Trigonal Ba3In4O9 from first principles

Ba3In4O9 was built from Ba3Lu4O9 (R3) by replacing Lu by In.

Method
Structure relaxed by r2SCAN in our DFT code. Also run on that structure: the hybrid HSE06 (our DFT code). Relaxed separately: PBEsol (our DFT code).

Computing times, on virtual CPUs of a shared AMD EPYC server
Method | k-points | One run
r2SCAN (our DFT code) | 5×5×5 | 2.2 min on 1 CPU
PBEsol (our DFT code) | 5×5×5 | 86 s on 1 CPU
mBEEF (VASP) | 5×5×5 | not given
r2SCAN+D3(BJ)-ATM (our DFT code) | 5×5×5 | 96 s on 1 CPU
HSE06 (our DFT code) | 3×3×3 | 85 s on 2 CPUs
r2SCAN0 (our DFT code) | 3×3×3 | 2.1 min on 2 CPUs
One run is the wall time to compute the 16-atom cell from scratch, at fixed geometry with those k-points, plus any analysis of its bands, orbitals and charges, which differs between methods.

Structure
The crystal is trigonal (R3). Its primitive cell in fractional coordinates:
a, b, c = 5.914, 5.914, 8.836 Å; α, β, γ = 90°, 109.55°, 120°
O 0.309 0.4198 0.2589
O 0.3697 0.9499 0.2589
O 0.8391 0.8892 0.2589
O 0.4993 0.961 0.9268
O 0.3886 0.4276 0.9268
O 0.9658 0.5382 0.9268
O 0.2853 0.4064 0.5926
O 0.7137 0.3073 0.5926
O 0.1863 0.879 0.5926
Ba 0.9993 0.9997 0.999
Ba 0.6791 0.8396 0.5187
Ba 0.8395 0.4197 0.2592
In 0.4031 0.7015 0.1046
In 0.1577 0.5788 0.7365
In 0.5219 0.261 0.7829
In 0.2757 0.1378 0.4135

Properties
Property | r2SCAN | HSE06 | PBEsol
Band gap (eV) | 2.32 | 3.12 | 1.77
Formation energy (eV/atom) | −2.241 | n/a | −2.049
Volume per atom (Å³) | 15.43 | n/a | 15.29
Mean static permittivity | 22.5 | n/a | n/a

In r2SCAN the gap is nearly direct; the valence edge is mainly O p; the conduction edge is mainly In s and O s. r2SCAN0 typically makes a semiconductor's gap 0.7 eV too wide. The hybrid r2SCAN0 in our DFT code disagrees on the band gap, giving 4.22 eV.

Stability
At 0 K, r2SCAN finds no imaginary vibration at the zone centre, though the machine-learned potential MACE-MPA-0+D3(BJ) finds a vibration that is very soft or unstable.